Computed properties of Mo4Co3Ir (Pmm2)

This crystal was derived from MoIr (Pmma) by replacing 75% of the Ir by Co in an ordered pattern.

Method
VASP relaxed the cell in r2SCAN, with PBE PAW potentials (Co, Mo_sv, Ir), a 450 eV cutoff, Gaussian smearing of 0.1 eV. A copy was also relaxed with PBEsol (VASP) and the machine-learned potential PET-OMat-S.

Computing times, on virtual CPUs of a shared Intel Xeon server
Method | k-points | One run
r2SCAN (VASP) | 9×7×8 | not given
r2SCAN (GPAW) | 9×7×8 | 6.2 min on 8 CPUs
PBEsol (VASP) | 9×7×8 | not given
SCAN+rVV10 (VASP) | 9×7×8 | not given
SCAN (VASP) | 9×7×8 | not given
PET-OMat-S | n/a | under 1 s on 1 CPU
One run is the wall time to compute the 8-atom cell from scratch, at fixed geometry with those k-points, plus any analysis of its bands, orbitals and charges, which differs between methods.

The properties listed below are for a state with no moment on Co. The density of states is a broadened average over interpolated bands, and can be 20% or more from the value at the Fermi level itself. The k-mesh alone can make changes of about 3% in the density of states, so its trend here is hardly resolved.

Structure
The crystal is orthorhombic (Pmm2). Its primitive cell in JSON:
{"lattice_angstrom": [[4.3013, 0.0, 0.0], [0.0, 5.3099, 0.0], [0.0, 0.0, 4.6558]], "species": ["Mo", "Mo", "Mo", "Mo", "Co", "Co", "Co", "Ir"], "fractional": [[0.75, 0.9957, 0.1757], [0.75, 0.5043, 0.1757], [0.25, 0.994, 0.8184], [0.25, 0.506, 0.8184], [0.75, 0.25, 0.6768], [0.75, 0.75, 0.6677], [0.25, 0.75, 0.3354], [0.25, 0.25, 0.3318]]}

Properties
Property | Method and value
Formation energy (eV/atom) | r2SCAN gives 0.060, PBEsol gives −0.075, PET-OMat-S gives −0.054
Volume per atom (Å³) | r2SCAN gives 13.29, PBEsol gives 13.07, PET-OMat-S gives 13.49
Density of states at E_F (states/eV per atom) | r2SCAN gives 0.90, PBEsol gives 0.92

It has no band gap in r2SCAN, and the states at the Fermi level are mainly Co d and Mo d.

Stability
At 0 K, PET-OMat-S finds it unstable against strain. In r2SCAN it is unstable against its elements.